Relaxed structures: PdSe2

Hydrostatic pressure was applied to PdSe2. The atoms and the lattice relaxed at each pressure.

PdSe2 (P-3m1), relaxed in HSE06 (our DFT code):
{"group": "P-3m1", "cell": {"a": 3.738, "c": 5.057}, "sites": [["Pd", "1b", 0, 0, 0.5], ["Se", "2d", "1/3", "2/3", 0.7528]]}

PdSe2 (P-3m1), relaxed in HSE12s (our DFT code):
{"group": "P-3m1", "cell": {"a": 3.729, "c": 5.061}, "sites": [["Pd", "1b", 0, 0, 0.5], ["Se", "2d", "1/3", "2/3", 0.752]]}

PdSe2 (P-3m1), relaxed in rev-vdW-DF2 (CP2K):
{"group": "P-3m1", "cell": {"a": 3.795, "c": 4.927}, "sites": [["Pd", "1b", 0, 0, 0.5], ["Se", "2d", "1/3", "2/3", 0.7678]]}

PdSe2 (P-3m1), at 5 GPa, relaxed in PBEsol (our DFT code):
{"group": "P-3m1", "cell": {"a": 3.703, "c": 4.58}, "sites": [["Pd", "1b", 0, 0, 0.5], ["Se", "2d", "1/3", "2/3", 0.7803]]}

PdSe2 (P-3m1), at 5 GPa, relaxed in LDA (GPAW):
{"group": "P-3m1", "cell": {"a": 3.679, "c": 4.541}, "sites": [["Pd", "1b", 0, 0, 0.5], ["Se", "2d", "1/3", "2/3", 0.781]]}

PdSe2 (P-3m1), at 5 GPa, relaxed in r2SCAN (our DFT code):
{"group": "P-3m1", "cell": {"a": 3.719, "c": 4.733}, "sites": [["Pd", "1b", 0, 0, 0.5], ["Se", "2d", "1/3", "2/3", 0.774]]}

PdSe2 (P-3m1), at 5 GPa, relaxed in r2SCAN-L (VASP):
{"group": "P-3m1", "cell": {"a": 3.734, "c": 4.786}, "sites": [["Pd", "1b", 0, 0, 0.5], ["Se", "2d", "1/3", "2/3", 0.7736]]}

PdSe2 (P-3m1), at 5 GPa, relaxed in HSE06 (our DFT code):
{"group": "P-3m1", "cell": {"a": 3.715, "c": 4.664}, "sites": [["Pd", "1b", 0, 0, 0.5], ["Se", "2d", "1/3", "2/3", 0.7718]]}

PdSe2 (P-3m1), at 5 GPa, relaxed in HSE12s (our DFT code):
{"group": "P-3m1", "cell": {"a": 3.708, "c": 4.666}, "sites": [["Pd", "1b", 0, 0, 0.5], ["Se", "2d", "1/3", "2/3", 0.7713]]}

PdSe2 (P-3m1), at 5 GPa, relaxed in rev-vdW-DF2 (CP2K):
{"group": "P-3m1", "cell": {"a": 3.746, "c": 4.732}, "sites": [["Pd", "1b", 0, 0, 0.5], ["Se", "2d", "1/3", "2/3", 0.7788]]}

PdSe2 (started in P-3m1), at 10 GPa, relaxed in PBEsol (our DFT code):
{"group": "C2/m", "cell": {"a": 6.346, "b": 3.664, "c": 4.481, "beta": 90.01}, "sites": [["Pd", "2d", 0, 0.5, 0.5], ["Se", "4i", 0.1666, 0, 0.2132]]}

PdSe2 (started in P-3m1), at 10 GPa, relaxed in LDA (GPAW):
{"group": "C2/m", "cell": {"a": 6.31, "b": 3.644, "c": 4.452, "beta": 90.01}, "sites": [["Pd", "2d", 0, 0.5, 0.5], ["Se", "4i", 0.1667, 0, 0.7864]]}

PdSe2 (started in P-3m1), at 10 GPa, relaxed in r2SCAN (our DFT code):
{"group": "C2/m", "cell": {"a": 6.374, "b": 3.678, "c": 4.604, "beta": 90.0}, "sites": [["Pd", "2d", 0, 0.5, 0.5], ["Se", "4i", 0.1668, 0, 0.218]]}

PdSe2 (P-3m1), at 10 GPa, relaxed in r2SCAN-L (VASP):
{"group": "P-3m1", "cell": {"a": 3.692, "c": 4.656}, "sites": [["Pd", "1b", 0, 0, 0.5], ["Se", "2d", "1/3", "2/3", 0.7809]]}

PdSe2 (P-3m1), at 10 GPa, relaxed in HSE06 (our DFT code):
{"group": "P-3m1", "cell": {"a": 3.683, "c": 4.531}, "sites": [["Pd", "1b", 0, 0, 0.5], ["Se", "2d", "1/3", "2/3", 0.7783]]}

PdSe2 (started in P-3m1), at 10 GPa, relaxed in HSE12s (our DFT code):
{"group": "C2/m", "cell": {"a": 6.367, "b": 3.677, "c": 4.534, "beta": 90.0}, "sites": [["Pd", "2d", 0, 0.5, 0.5], ["Se", "4i", 0.1666, 0, 0.7778]]}

PdSe2 (P-3m1), at 10 GPa, relaxed in rev-vdW-DF2 (CP2K):
{"group": "P-3m1", "cell": {"a": 3.703, "c": 4.618}, "sites": [["Pd", "1b", 0, 0, 0.5], ["Se", "2d", "1/3", "2/3", 0.7856]]}

PdSe2 (P-3m1), at 15 GPa, relaxed in PBEsol (our DFT code):
{"group": "P-3m1", "cell": {"a": 3.633, "c": 4.41}, "sites": [["Pd", "1b", 0, 0, 0.5], ["Se", "2d", "1/3", "2/3", 0.7903]]}

PdSe2 (P-3m1), at 15 GPa, relaxed in LDA (GPAW):
{"group": "P-3m1", "cell": {"a": 3.614, "c": 4.382}, "sites": [["Pd", "1b", 0, 0, 0.5], ["Se", "2d", "1/3", "2/3", 0.7899]]}

PdSe2 (P-3m1), at 15 GPa, relaxed in r2SCAN (our DFT code):
{"group": "P-3m1", "cell": {"a": 3.644, "c": 4.515}, "sites": [["Pd", "1b", 0, 0, 0.5], ["Se", "2d", "1/3", "2/3", 0.7876]]}

PdSe2 (P-3m1), at 15 GPa, relaxed in r2SCAN-L (VASP):
{"group": "P-3m1", "cell": {"a": 3.657, "c": 4.557}, "sites": [["Pd", "1b", 0, 0, 0.5], ["Se", "2d", "1/3", "2/3", 0.7869]]}

PdSe2 (P-3m1), at 15 GPa, relaxed in HSE06 (our DFT code):
{"group": "P-3m1", "cell": {"a": 3.655, "c": 4.422}, "sites": [["Pd", "1b", 0, 0, 0.5], ["Se", "2d", "1/3", "2/3", 0.7842]]}

PdSe2 (P-3m1), at 15 GPa, relaxed in HSE12s (our DFT code):
{"group": "P-3m1", "cell": {"a": 3.649, "c": 4.423}, "sites": [["Pd", "1b", 0, 0, 0.5], ["Se", "2d", "1/3", "2/3", 0.7839]]}

PdSe2 (P-3m1), at 15 GPa, relaxed in rev-vdW-DF2 (CP2K):
{"group": "P-3m1", "cell": {"a": 3.668, "c": 4.534}, "sites": [["Pd", "1b", 0, 0, 0.5], ["Se", "2d", "1/3", "2/3", 0.7901]]}

PdSe2 (P-3m1), at 20 GPa, relaxed in PBEsol (our DFT code):
{"group": "P-3m1", "cell": {"a": 3.606, "c": 4.348}, "sites": [["Pd", "1b", 0, 0, 0.5], ["Se", "2d", "1/3", "2/3", 0.793]]}

PdSe2 (P-3m1), at 20 GPa, relaxed in BLYP (VASP):
{"group": "P-3m1", "cell": {"a": 3.686, "c": 4.562}, "sites": [["Pd", "1b", 0, 0, 0.5], ["Se", "2d", "1/3", "2/3", 0.7898]]}

PdSe2 (P-3m1), at 20 GPa, relaxed in LDA (GPAW):
{"group": "P-3m1", "cell": {"a": 3.588, "c": 4.325}, "sites": [["Pd", "1b", 0, 0, 0.5], ["Se", "2d", "1/3", "2/3", 0.7925]]}

PdSe2 (P-3m1), at 20 GPa, relaxed in r2SCAN (our DFT code):
{"group": "P-3m1", "cell": {"a": 3.614, "c": 4.45}, "sites": [["Pd", "1b", 0, 0, 0.5], ["Se", "2d", "1/3", "2/3", 0.7909]]}

PdSe2 (P-3m1), at 20 GPa, relaxed in r2SCAN-L (VASP):
{"group": "P-3m1", "cell": {"a": 3.626, "c": 4.485}, "sites": [["Pd", "1b", 0, 0, 0.5], ["Se", "2d", "1/3", "2/3", 0.7906]]}

PdSe2 (P-3m1), at 20 GPa, relaxed in HSE06 (our DFT code):
{"group": "P-3m1", "cell": {"a": 3.627, "c": 4.353}, "sites": [["Pd", "1b", 0, 0, 0.5], ["Se", "2d", "1/3", "2/3", 0.788]]}

PdSe2 (P-3m1), at 20 GPa, relaxed in HSE12s (our DFT code):
{"group": "P-3m1", "cell": {"a": 3.621, "c": 4.354}, "sites": [["Pd", "1b", 0, 0, 0.5], ["Se", "2d", "1/3", "2/3", 0.7879]]}

PdSe2 (P-3m1), at 20 GPa, relaxed in rev-vdW-DF2 (CP2K):
{"group": "P-3m1", "cell": {"a": 3.638, "c": 4.467}, "sites": [["Pd", "1b", 0, 0, 0.5], ["Se", "2d", "1/3", "2/3", 0.793]]}
